Relaxed structures: NiNb2S4Se2

In NiNb2S4Se2, a fraction x of the Se atoms was replaced by Te. Every composition used one cell of 18 atoms with 4 of these sites, and the atoms and the lattice relaxed.

Ni2Nb4S8TeSe3 (P1), relaxed in rVV10:
18
Lattice="2.724 1.6726 5.5985 -0.0015 6.719 -0.008 -7.2515 -1.6848 5.5746" pbc="T T T"
Ni -0.009 0.005 0.025
Nb -1.911 1.661 2.031
Nb -1.914 5.054 2.004
S -0.078 3.359 2.147
S -0.061 6.719 2.23
S -2.693 3.362 3.724
S -2.695 -0.006 3.755
Te 0.242 5.018 5.387
Se -4.835 1.68 5.597
Se 0.343 1.672 5.591
Se -4.897 5.039 5.624
S -1.816 3.345 7.473
S -1.827 6.71 7.481
S -4.438 3.348 8.908
S -4.459 -0.01 8.99
Nb -2.612 1.674 9.21
Nb -2.61 5.025 9.197
Ni -4.487 3.345 11.116

NiNb2S4TeSe (P-1), relaxed in rVV10:
{"group": "P-1", "cell": {"a": 6.539, "b": 6.739, "c": 9.349, "alpha": 100.55, "beta": 99.18, "gamma": 104.43}, "sites": [["Nb", "2i", 0.0642, 0.9404, 0.7103], ["Nb", "2i", 0.0667, 0.4473, 0.7103], ["Ni", "2i", 0.0053, 0.7481, 0.9908], ["S", "2i", 0.2077, 0.188, 0.5516], ["S", "2i", 0.2109, 0.6887, 0.5485], ["S", "2i", 0.2625, 0.2869, 0.8899], ["S", "2i", 0.2843, 0.7901, 0.8816], ["Se", "2i", 0.2408, 0.3691, 0.2454], ["Te", "2i", 0.275, 0.8739, 0.2379]]}

Ni2Nb4S8Te3Se (P1), relaxed in rVV10:
18
Lattice="2.7524 1.6844 5.7851 -0.0003 6.7604 -0.0067 -7.2422 -1.6954 5.72" pbc="T T T"
Ni -0.011 3.384 0.027
Nb -1.923 5.063 2.039
Nb -1.927 1.691 2.051
S -0.094 3.378 2.237
S -0.078 6.757 2.156
S -2.665 -0.004 3.777
S -2.678 3.381 3.779
Te 0.262 1.68 5.582
Te 0.202 5.059 5.608
Se -4.818 5.066 5.724
Te -4.717 1.698 5.937
S -1.805 3.366 7.784
S -1.802 6.757 7.754
S -4.403 -0.009 9.241
S -4.385 3.369 9.327
Nb -2.558 1.664 9.517
Nb -2.563 5.079 9.492
Ni -4.449 6.746 11.448

NiNb2S4Te2 (C2/m), relaxed in r2SCAN+D3(BJ):
{"group": "C2/m", "cell": {"a": 12.77, "b": 3.353, "c": 9.919, "beta": 116.01}, "sites": [["Nb", "4i", 0.1762, 0.5, 0.2912], ["Ni", "2a", 0, 0, 0], ["S", "4i", 0.1748, 0.5, 0.5517], ["S", "4i", 0.1896, 0, 0.1162], ["Te", "4i", 0.0144, 0, 0.7568]]}

NiNb2S4Te2 (started in C2/m), relaxed in rVV10:
{"group": "P-1", "cell": {"a": 3.383, "b": 6.696, "c": 9.428, "alpha": 100.04, "beta": 100.33, "gamma": 104.63}, "sites": [["Nb", "2i", 0.3845, 0.0599, 0.7094], ["Ni", "1a", 0, 0, 0], ["S", "2i", 0.0741, 0.2638, 0.8847], ["S", "2i", 0.1213, 0.7965, 0.4461], ["Te", "2i", 0.2611, 0.2769, 0.2452]]}
